AlB3SbAs3 (Cm)

This crystal was built from AlB3As4 (Cm; itself made from BAs by substitution) by replacing 25% of the As by Sb in an ordered pattern.

How was it computed?
We optimised the atoms and lattice with plane-wave r2SCAN in our DFT code, keeping the symmetry. We then ran the hybrid HSE06 (our DFT code) on the result. For comparison we relaxed it with PBEsol (our DFT code).

Computing times, on virtual CPUs of a shared Intel Xeon server
Method | k-points | One run
r2SCAN (our DFT code) | 11×11×6 | 2.6 min on 2 CPUs
r2SCAN (VASP) | 11×11×6 | not given
PBEsol (our DFT code) | 11×11×6 | 3.5 min on 1 CPU
HSE06 (our DFT code) | 6×6×4 | 2.2 min on 2 CPUs
One run is the wall time to compute the 8-atom cell from scratch, at fixed geometry with those k-points, plus any analysis of its bands, orbitals and charges, which differs between methods.

Spin-orbit coupling is left out of the properties listed below, though the crystal holds Sb.

Where are the atoms?
The crystal is monoclinic (Cm). Its primitive cell in fractional coordinates:
a, b, c = 6.297, 6.297, 6.362 Å; α, β, γ = 99°, 99°, 33.45°
B 0.3112 0.3112 0.4277
B 0.5663 0.5663 0.2059
B 0.8088 0.8088 0.9471
Al 0.0662 0.0662 0.6701
Sb 0.9991 0.9991 0.0249
As 0.2672 0.2672 0.7533
As 0.4869 0.4869 0.467
As 0.7443 0.7443 0.2542

Al has 3 As at 2.34 to 2.40 and 1 Sb at 2.52 Å.

What does the calculation predict?
Property | Method and value
Band gap (eV) | r2SCAN gives 0.55, HSE06 gives 0.95, PBEsol gives 0.19
Formation energy (eV/atom) | r2SCAN gives 0.094, PBEsol gives 0.176
Volume per atom (Å³) | r2SCAN gives 17.15, PBEsol gives 16.92
Harmonic-mean electron mass (m_e) | r2SCAN gives 0.340
Harmonic-mean hole mass (m_e) | r2SCAN gives 0.22

In r2SCAN the gap is indirect; the valence edge is mainly As p, B p and Sb p. The cohesive energies that follow leave out zero-point motion and spin-orbit coupling. Auxiliary-field quantum Monte Carlo (AFQMC, in our DFT code with VASP) gives a cohesive energy of 4.10 ± 0.05 eV/atom at the r2SCAN geometry, while PBEsol gives 4.47, r2SCAN gives 4.06, Hartree-Fock gives 2.26 and the RPA on Hartree-Fock's orbitals gives 3.70.

What is known of its stability?
At 0 K, the machine-learned potential PET-OMat-S finds no imaginary vibration in a supercell of 64 atoms. In r2SCAN it is unstable against its elements.